Relaxed structures: SrPbGeO4

In SrPbGeO4, one O atom in 16 (site 1 of 4) was replaced by N or F. All runs used one cell of 28 atoms, in which the atoms and the lattice relaxed.

N substituting for O (site 1 of 4) in SrPbGeO4 (P212121), 1 in 16, spin-polarized, relaxed in PBE (Quantum ESPRESSO):
28
Lattice="-0.0141 -6.0729 -0.0171 0.0191 0.0209 7.3998 -10.1544 -0.0236 -0.026" pbc="T T T"
O -7.1 -1.29 0.085
Ge -6.022 -5.94 0.235
O -2.031 -4.538 0.189
Pb -9.273 -0.462 0.476
N -9.597 -2.866 0.699
O -4.598 -2.399 1.72
Sr -3.025 -0.104 1.768
O -5.57 -5.448 1.902
Sr -7.133 -3.162 1.863
O -0.616 -5.758 3.211
Pb -0.834 -3.438 3.231
Ge -4.135 -2.891 3.376
O -8.276 -1.501 3.356
O -3.034 -4.302 3.533
O -8.153 -4.771 3.806
O -3.262 -1.487 3.993
Ge -9.201 -0.136 3.993
Pb -5.982 -5.692 4.125
O -5.69 -3.337 4.147
Sr -2.107 -5.976 5.473
O -0.371 -3.63 5.477
Sr -7.997 -2.908 5.524
O -9.664 -0.668 5.634
Pb -4.149 -2.671 6.911
O -4.448 -0.285 6.871
O -6.86 -4.503 7.02
Ge -0.952 -3.176 7.122
O -2.012 -1.722 7.252

F substituting for O (site 1 of 4) in SrPbGeO4 (P212121), 1 in 16, relaxed in PBE (Quantum ESPRESSO):
28
Lattice="-0.1493 -6.1295 -0.0381 0.0411 0.0475 7.3468 -10.2713 -0.246 -0.0541" pbc="T T T"
O -2.471 -4.672 -0.022
O -7.118 -1.443 0.06
Ge -6.19 -6.15 0.195
Pb -9.164 -0.264 0.316
F -9.415 -2.744 0.519
O -4.745 -2.542 1.707
Sr -3.066 -0.238 1.72
O -5.704 -5.6 1.833
Sr -7.256 -3.255 1.845
O -0.718 -5.844 3.163
Pb -1.016 -3.517 3.265
Ge -4.264 -3.077 3.345
O -8.25 -1.597 3.364
O -3.154 -4.488 3.471
O -8.38 -4.923 3.708
O -3.312 -1.702 3.942
Ge -9.258 -0.264 3.921
Pb -6.203 -5.891 4.036
O -5.813 -3.532 4.122
Sr -2.131 -0.098 5.415
O -0.435 -3.603 5.514
Sr -8.227 -3.042 5.506
O -9.713 -0.778 5.581
O -4.483 -0.332 6.747
Pb -4.224 -2.831 6.853
O -7.261 -4.796 7.021
Ge -1.11 -3.387 7.182
O -2.082 -1.854 7.274
